Relaxed structures: In2GeSiO7

In In2GeSiO7, every In atom was replaced by Al, Sc or La. Each began in the structure of In2GeSiO7, and the atoms and the lattice relaxed within its symmetry.

La2GeSiO7 (Cm), held on the lattice of In2GeSiO7, relaxed in PBE (Quantum ESPRESSO):
{"group": "Cm", "cell": {"a": 6.718, "b": 8.86, "c": 4.884, "beta": 102.54}, "sites": [["Ge", "2a", 0.2617, 0.5, 0.5637], ["La", "4b", 0.4834, 0.2126, 0.0063], ["O", "2a", 0.036, 0, 0.6304], ["O", "2a", 0.1941, 0.5, 0.1989], ["O", "2a", 0.4139, 0, 0.7202], ["O", "4b", 0.2156, 0.3242, 0.6989], ["O", "4b", 0.2369, 0.1418, 0.2577], ["Si", "2a", 0.2225, 0, 0.461]]}
